Relaxed structures: Cd3PBi

Hydrostatic pressure was applied to Cd3PBi. The atoms and the lattice relaxed at each pressure.

Cd3PBi (Cmme), at 0.5 GPa, relaxed in PBEsol (VASP):
{"group": "Cmme", "cell": {"a": 7.637, "b": 10.59, "c": 6.316}, "sites": [["Bi", "4f", 0.25, 0.25, 0.5], ["Cd", "4g", 0, 0.25, 0.0763], ["Cd", "8l", 0.25, 0, 0.2749], ["P", "4c", 0, 0, 0]]}

Cd3PBi (Cmme), at 1 GPa, relaxed in PBEsol (VASP):
{"group": "Cmme", "cell": {"a": 7.597, "b": 10.578, "c": 6.295}, "sites": [["Bi", "4f", 0.25, 0.25, 0.5], ["Cd", "4g", 0, 0.25, 0.0726], ["Cd", "8l", 0.25, 0, 0.2755], ["P", "4c", 0, 0, 0]]}

Cd3PBi (Cmme), at 2 GPa, relaxed in PBEsol (VASP):
{"group": "Cmme", "cell": {"a": 7.519, "b": 10.556, "c": 6.255}, "sites": [["Bi", "4f", 0.25, 0.25, 0.5], ["Cd", "4g", 0, 0.25, 0.0646], ["Cd", "8l", 0.25, 0, 0.2767], ["P", "4c", 0, 0, 0]]}
